Computed properties of PrPd2Sb2 (I4/mmm)

This crystal was built from PrNi2Si2 (I4/mmm) by replacing Si by Sb, then replacing Ni by Pd.

PBE: plane-wave DFT (our DFT code), gave the structure
PBE+U: plane-wave DFT (VASP; U = 6 eV on Pr f), at the PBE geometry
MACE-MPA-0: machine-learned potential, relaxed for itself
r2SCAN: meta-GGA DFT (our DFT code), at the PBE geometry

Computing times, on virtual CPUs of a shared Intel Xeon (Granite Rapids) server
Method | k-points | One run
PBE (our DFT code) | 8×8×8 | 2.4 min on 2 CPUs
PBE+U (VASP) | 8×8×8 | not given
r2SCAN (our DFT code) | 8×8×8 | 3.3 min on 1 CPU
MACE-MPA-0 | n/a | under 1 s on 1 CPU
One run is the wall time to compute the 5-atom cell from scratch, at fixed geometry with those k-points, plus any analysis of its bands, orbitals and charges, which differs between methods.

A machine-learned potential finds that this structure, once disturbed, distorts and gains at least 23 meV per atom. The density of states is a broadened average over interpolated bands, and can be 20% or more from the value at the Fermi level itself. PBE: Without U the 4f levels lie too near the Fermi level. PBE+U: An open 4f shell can settle in one of several states. r2SCAN: Without U the 4f levels lie too near the Fermi level. The spins were started parallel, and another order may lie lower.

Property | Method and value
Formation energy (eV/atom) | PBE gives −0.774, MACE-MPA-0 gives −0.797
Spin moment per atom (μB) | PBE gives 0.47, PBE+U gives 0.47, r2SCAN gives 0.47
Volume per atom (Å³) | PBE gives 23.22, MACE-MPA-0 gives 23.00
Bulk modulus (GPa) | MACE-MPA-0 gives 80
Density of states at E_F (states/eV per atom) | PBE gives 1.84, PBE+U gives 1.19, r2SCAN gives 1.00

It has no band gap in PBE, and the states at the Fermi level are mainly Pr f.

At 0 K, MACE-MPA-0 finds a vibration that is very soft or unstable.

Tetragonal, I4/mmm (No. 139), with a = 4.521 Å, c = 11.358 Å
Sb 4e (0, 0, 0.3744)
Pd 4d (0, 1/2, 1/4)
Pr 2a (0, 0, 0)